Relaxed structures: TaMnPt6

In TaMnPt6, a fraction x of the Mn atoms was replaced by Cu. Every composition used one cell of 16 atoms with 2 of these sites, and the atoms and the lattice relaxed.

TaMnPt6 (P4/mmm), spin-polarized, relaxed in r2SCAN (VASP):
{"group": "P4/mmm", "cell": {"a": 3.961, "c": 7.838}, "sites": [["Mn", "1b", 0, 0, 0.5], ["Pt", "1c", 0.5, 0.5, 0], ["Pt", "1d", 0.5, 0.5, 0.5], ["Pt", "4i", 0, 0.5, 0.2463], ["Ta", "1a", 0, 0, 0]]}

TaMnPt6 (P4/mmm), spin-polarized, relaxed in PBEsol (VASP):
{"group": "P4/mmm", "cell": {"a": 3.929, "c": 7.782}, "sites": [["Mn", "1b", 0, 0, 0.5], ["Pt", "1c", 0.5, 0.5, 0], ["Pt", "1d", 0.5, 0.5, 0.5], ["Pt", "4i", 0, 0.5, 0.248], ["Ta", "1a", 0, 0, 0]]}

TaCuPt6 (P4/mmm), relaxed in r2SCAN (VASP):
{"group": "P4/mmm", "cell": {"a": 3.946, "c": 7.732}, "sites": [["Cu", "1b", 0, 0, 0.5], ["Pt", "1c", 0.5, 0.5, 0], ["Pt", "1d", 0.5, 0.5, 0.5], ["Pt", "4i", 0, 0.5, 0.2499], ["Ta", "1a", 0, 0, 0]]}

TaCuPt6 (P4/mmm), relaxed in PBEsol (VASP):
{"group": "P4/mmm", "cell": {"a": 3.918, "c": 7.696}, "sites": [["Cu", "1b", 0, 0, 0.5], ["Pt", "1c", 0.5, 0.5, 0], ["Pt", "1d", 0.5, 0.5, 0.5], ["Pt", "4i", 0, 0.5, 0.2504], ["Ta", "1a", 0, 0, 0]]}
